Relaxed structures: Mo2SeTe3

In Mo2SeTe3, every Mo atom was replaced by V or W. Each began in the structure of Mo2SeTe3, and the atoms and the lattice relaxed within its symmetry.

V2SeTe3 (P3m1), held on the lattice of Mo2SeTe3, spin-polarized, relaxed in PBE+D3(BJ) (VASP):
{"group": "P3m1", "cell": {"a": 3.441, "c": 13.45}, "sites": [["Se", "1a", 0, 0, 0.1245], ["Te", "1a", 0, 0, 0.3717], ["Te", "1c", "2/3", "1/3", 0.6232], ["Te", "1c", "2/3", "1/3", 0.8893], ["V", "1a", 0, 0, 0.7563], ["V", "1c", "2/3", "1/3", 0.235]]}
